Relaxed structures: Mo2Re2S7Se

One point defect at a time was put into Mo2Re2S7Se: S vacancy (site 1 of 7); Mo vacancy (next to 5 S and 1 Se); Se interstitial. The perfect cell has 24 atoms. Its lattice was held, and the atoms relaxed.

Mo2Re2S7Se (Pm), relaxed in r2SCAN+D3(BJ):
{"group": "Pm", "cell": {"a": 5.546, "b": 3.154, "c": 12.374, "beta": 90.16}, "sites": [["Mo", "1a", 0.1861, 0, 0.7511], ["Mo", "1b", 0.311, 0.5, 0.2463], ["Re", "1a", 0.8567, 0, 0.2459], ["Re", "1b", 0.6468, 0.5, 0.7511], ["S", "1a", 0.1656, 0, 0.1156], ["S", "1a", 0.1662, 0, 0.3766], ["S", "1a", 0.8331, 0, 0.6313], ["S", "1a", 0.8342, 0, 0.8711], ["S", "1b", 0.3337, 0.5, 0.6215], ["S", "1b", 0.3356, 0.5, 0.8805], ["S", "1b", 0.6655, 0.5, 0.1286], ["Se", "1b", 0.6654, 0.5, 0.3803]]}

Mo2Re2S7Se (Pm), relaxed in rVV10:
{"group": "Pm", "cell": {"a": 5.629, "b": 3.197, "c": 12.477, "beta": 90.22}, "sites": [["Mo", "1a", 0.1864, 0, 0.7512], ["Mo", "1b", 0.3107, 0.5, 0.2461], ["Re", "1a", 0.8566, 0, 0.2455], ["Re", "1b", 0.6472, 0.5, 0.7512], ["S", "1a", 0.1655, 0, 0.1141], ["S", "1a", 0.1663, 0, 0.3776], ["S", "1a", 0.8335, 0, 0.6303], ["S", "1a", 0.8351, 0, 0.8724], ["S", "1b", 0.3333, 0.5, 0.6203], ["S", "1b", 0.3357, 0.5, 0.8819], ["S", "1b", 0.6646, 0.5, 0.1274], ["Se", "1b", 0.665, 0.5, 0.3821]]}

Mo2Re2S7Se (Pm), relaxed in r2SCAN+D3(BJ)-ATM:
{"group": "Pm", "cell": {"a": 5.558, "b": 3.159, "c": 12.488, "beta": 90.15}, "sites": [["Mo", "1a", 0.3112, 0, 0.2463], ["Mo", "1b", 0.1852, 0.5, 0.7512], ["Re", "1a", 0.6476, 0, 0.7511], ["Re", "1b", 0.8569, 0.5, 0.2459], ["S", "1a", 0.3336, 0, 0.623], ["S", "1a", 0.3354, 0, 0.879], ["S", "1a", 0.6658, 0, 0.1298], ["S", "1b", 0.1658, 0.5, 0.1169], ["S", "1b", 0.1664, 0.5, 0.3753], ["S", "1b", 0.8327, 0.5, 0.6324], ["S", "1b", 0.8338, 0.5, 0.87], ["Se", "1a", 0.6656, 0, 0.379]]}

A neutral S vacancy (site 1 of 7) in Mo2Re2S7Se (Pm), 24-atom cell, relaxed in r2SCAN+D3(BJ):
23
Lattice="0 -6.3076 0 -5.5464 -3.1538 0.0076 0.0168 3.1538 -12.3736" pbc="T T T"
S -4.602 -3.154 -10.915
S -4.602 0 -10.924
S -1.833 -1.582 -10.772
S -1.833 1.582 -10.772
Mo -3.795 -4.736 -9.307
Re -0.772 -3.154 -9.315
Mo -3.795 -1.572 -9.307
Re -0.788 0 -9.325
S -4.6 -6.308 -7.695
Se -1.836 -4.732 -7.65
S -4.608 -3.154 -7.707
Se -1.836 -1.575 -7.65
S -3.654 -4.735 -4.628
S -0.924 -3.154 -4.61
S -3.654 -1.572 -4.628
Mo -4.615 -6.308 -3.105
Mo -4.665 -3.154 -3.112
Re -1.858 -4.683 -3.046
Re -1.858 -1.624 -3.046
S -3.71 -7.912 -1.567
S -0.968 -6.308 -1.619
S -3.71 -4.703 -1.567
S -0.92 -3.154 -1.547

A neutral S vacancy (site 1 of 7) in Mo2Re2S7Se (Pm), 24-atom cell, relaxed in rVV10:
23
Lattice="0 -6.3946 0 -5.6286 -3.1973 0.0106 0.0237 3.1973 -12.4768" pbc="T T T"
S -4.664 -3.197 -11.024
S -4.665 0 -11.03
S -1.86 -1.602 -10.874
S -1.86 1.602 -10.874
Mo -3.85 -4.799 -9.385
Re -0.78 -3.197 -9.396
Mo -3.85 -1.595 -9.385
Re -0.788 0 -9.407
S -4.67 -3.197 -7.753
S -4.664 -6.395 -7.746
Se -1.862 -4.799 -7.689
Se -1.862 -1.596 -7.689
S -3.712 -4.8 -4.68
S -0.936 -3.197 -4.659
S -3.712 -1.594 -4.68
Mo -4.678 -6.395 -3.129
Re -1.887 -4.757 -3.076
Mo -4.722 -3.197 -3.13
Re -1.887 -1.637 -3.076
S -3.759 -8.016 -1.564
S -0.972 -6.395 -1.619
S -3.759 -4.774 -1.564
S -0.93 -3.197 -1.553

A neutral S vacancy (site 1 of 7) in Mo2Re2S7Se (Pm), 24-atom cell, relaxed in r2SCAN+D3(BJ)-ATM:
23
Lattice="0 -6.3188 0 -5.5585 -3.1594 0.0074 0.0162 3.1594 -12.4877" pbc="T T T"
S -4.616 -3.159 -10.993
S -4.609 0 -11.013
S -1.836 -1.589 -10.855
S -1.836 1.589 -10.855
Mo -3.803 -4.749 -9.393
Re -0.765 -3.159 -9.4
Mo -3.803 -1.57 -9.393
Re -0.798 0 -9.41
S -4.608 -6.319 -7.778
S -4.621 -3.159 -7.801
Se -1.839 -4.737 -7.738
Se -1.839 -1.582 -7.738
S -3.663 -4.743 -4.655
S -3.663 -1.576 -4.655
S -0.928 -3.159 -4.636
Mo -4.626 -6.319 -3.134
Re -1.865 -4.69 -3.073
Mo -4.674 -3.159 -3.139
Re -1.865 -1.628 -3.073
S -3.719 -7.925 -1.595
S -0.971 -6.319 -1.65
S -3.719 -4.712 -1.595
S -0.922 -3.159 -1.576

A neutral Mo vacancy (next to 5 S and 1 Se) in Mo2Re2S7Se (Pm), 24-atom cell, relaxed in r2SCAN+D3(BJ):
23
Lattice="0 -6.3076 0 -5.5464 -3.1538 0.0076 0.0168 3.1538 -12.3736" pbc="T T T"
S -4.689 -3.108 -10.953
S -4.689 -0.045 -10.953
S -1.866 -1.577 -10.849
S -1.995 -4.731 -10.563
Re -0.833 -3.115 -9.384
Re -0.833 -0.039 -9.384
Mo -3.754 -1.577 -9.347
S -4.489 -6.187 -7.933
S -4.489 -3.274 -7.933
Se -1.838 -1.577 -7.682
Se -1.406 -4.731 -7.531
S -3.741 -1.577 -4.679
S -3.681 -4.731 -4.597
S -0.95 -3.119 -4.538
S -0.95 -0.035 -4.538
Mo -4.566 -6.343 -3.045
Re -1.876 -4.731 -3.049
Mo -4.566 -3.119 -3.045
Re -2.028 -1.577 -3.049
S -0.949 -6.342 -1.547
S -3.68 -4.731 -1.498
S -0.949 -3.12 -1.547
S -3.731 -7.884 -1.422

A neutral Mo vacancy (next to 5 S and 1 Se) in Mo2Re2S7Se (Pm), 24-atom cell, relaxed in rVV10:
23
Lattice="0 -6.3946 0 -5.6286 -3.1973 0.0106 0.0237 3.1973 -12.4768" pbc="T T T"
S -4.752 -3.17 -11.057
S -4.752 -0.027 -11.057
S -1.906 -1.599 -10.953
S -2.021 -4.796 -10.676
Re -0.842 -3.152 -9.47
Re -0.842 -0.045 -9.47
Mo -3.829 -1.599 -9.43
S -4.56 -6.276 -7.981
S -4.56 -3.316 -7.981
Se -1.879 -1.599 -7.731
Se -1.472 -4.796 -7.587
S -3.746 -4.796 -4.667
S -3.764 -1.599 -4.685
S -0.954 -3.188 -4.592
S -0.954 -0.01 -4.592
Mo -4.627 -6.4 -3.065
Re -1.942 -4.796 -3.072
Mo -4.627 -3.192 -3.065
Re -1.975 -1.599 -3.069
S -3.752 -7.993 -1.457
S -0.949 -6.404 -1.536
S -3.743 -4.796 -1.469
S -0.949 -3.188 -1.536

A neutral Mo vacancy (next to 5 S and 1 Se) in Mo2Re2S7Se (Pm), 24-atom cell, relaxed in r2SCAN+D3(BJ)-ATM:
23
Lattice="0 -6.3188 0 -5.5585 -3.1594 0.0074 0.0162 3.1594 -12.4877" pbc="T T T"
S -4.704 -3.107 -11.046
S -4.704 -0.052 -11.046
S -1.868 -1.58 -10.935
S -2 -4.739 -10.643
Re -0.834 -3.122 -9.472
Re -0.834 -0.038 -9.472
Mo -3.762 -1.58 -9.437
S -4.497 -6.201 -8.026
S -4.497 -3.277 -8.026
Se -1.841 -1.58 -7.77
Se -1.395 -4.739 -7.612
S -3.75 -1.58 -4.704
S -3.69 -4.739 -4.621
S -0.954 -3.123 -4.562
S -0.954 -0.036 -4.562
Mo -4.576 -6.355 -3.071
Re -1.881 -4.739 -3.075
Mo -4.576 -3.123 -3.071
Re -2.036 -1.58 -3.074
S -0.953 -6.353 -1.577
S -0.953 -3.125 -1.577
S -3.689 -4.739 -1.527
S -3.741 -7.898 -1.448

A neutral Se interstitial in Mo2Re2S7Se (Pm), 24-atom cell, relaxed in r2SCAN+D3(BJ) (doubtful: the result may have an error that comes from the set-up or the analysis):
25
Lattice="0 -6.3076 0 -5.5464 -3.1538 0.0076 0.0168 3.1538 -12.3736" pbc="T T T"
S -5.085 -3.96 -10.74
S -5.152 -0.767 -10.63
S -2.32 -2.343 -10.549
S -2.32 0.752 -10.33
Mo -4.288 -2.407 -9.105
Mo -4.308 -5.467 -9.03
Re -1.356 -3.898 -9.026
Re -1.189 -0.841 -9.046
S -5.113 -7.109 -7.513
Se -2.321 -5.556 -7.433
S -5.061 -3.916 -7.425
Se -2.375 -2.328 -7.432
S -0.474 -2.358 -5.054
S -3.181 -3.964 -4.855
S -3.204 -0.771 -4.86
S -0.551 0.755 -4.822
Mo -4.337 -5.539 -3.403
Re -1.243 -3.793 -3.378
Mo -4.18 -2.348 -3.391
Re -1.326 -0.974 -3.349
S -3.177 -4.009 -2.044
S -3.224 -7.068 -1.864
S -0.527 -5.543 -1.867
S -0.418 -2.372 -1.67
Se -2.821 -3.173 -0.017

A neutral Se interstitial in Mo2Re2S7Se (Pm), 24-atom cell, relaxed in rVV10 (doubtful: the result may have an error that comes from the set-up or the analysis):
25
Lattice="0 -6.3946 0 -5.6286 -3.1973 0.0106 0.0237 3.1973 -12.4768" pbc="T T T"
S -5.159 -4.006 -10.846
S -2.357 -2.37 -10.661
S -5.22 -0.768 -10.748
S -2.347 0.786 -10.406
Mo -4.353 -2.425 -9.19
Mo -4.377 -5.54 -9.109
Re -1.351 -3.926 -9.105
Re -1.209 -0.858 -9.126
S -5.176 -7.201 -7.557
Se -2.348 -5.617 -7.485
S -5.132 -3.961 -7.484
Se -2.417 -2.355 -7.474
S -0.481 -2.399 -5.106
S -3.229 -4.027 -4.902
S -3.252 -0.786 -4.903
S -0.551 0.751 -4.869
Mo -4.408 -5.625 -3.425
Re -1.252 -3.859 -3.402
Mo -4.238 -2.387 -3.415
Re -1.347 -1.001 -3.367
S -3.221 -4.082 -2.06
S -3.274 -7.174 -1.857
S -0.524 -5.634 -1.862
S -0.42 -2.417 -1.659
Se -2.863 -3.204 -0.014

A neutral Se interstitial in Mo2Re2S7Se (Pm), 24-atom cell, relaxed in r2SCAN+D3(BJ)-ATM (doubtful: the result may have an error that comes from the set-up or the analysis):
25
Lattice="0 -6.3188 0 -5.5585 -3.1594 0.0074 0.0162 3.1594 -12.4877" pbc="T T T"
S -5.102 -3.975 -10.816
S -5.169 -0.781 -10.709
S -2.329 -2.357 -10.624
S -2.337 0.739 -10.421
Mo -4.301 -2.421 -9.183
Mo -4.326 -5.488 -9.113
Re -1.365 -3.921 -9.111
Re -1.198 -0.848 -9.127
S -5.133 -7.132 -7.593
Se -2.334 -5.576 -7.514
S -5.079 -3.932 -7.506
Se -2.38 -2.342 -7.512
S -0.468 -2.354 -5.086
S -3.183 -3.961 -4.889
S -3.207 -0.764 -4.897
S -0.548 0.767 -4.857
Mo -4.336 -5.536 -3.434
Re -1.245 -3.79 -3.41
Mo -4.182 -2.343 -3.425
Re -1.326 -0.966 -3.385
S -3.178 -3.997 -2.065
S -3.226 -7.072 -1.899
S -0.525 -5.543 -1.906
S -0.415 -2.366 -1.708
Se -2.821 -3.178 -0.016
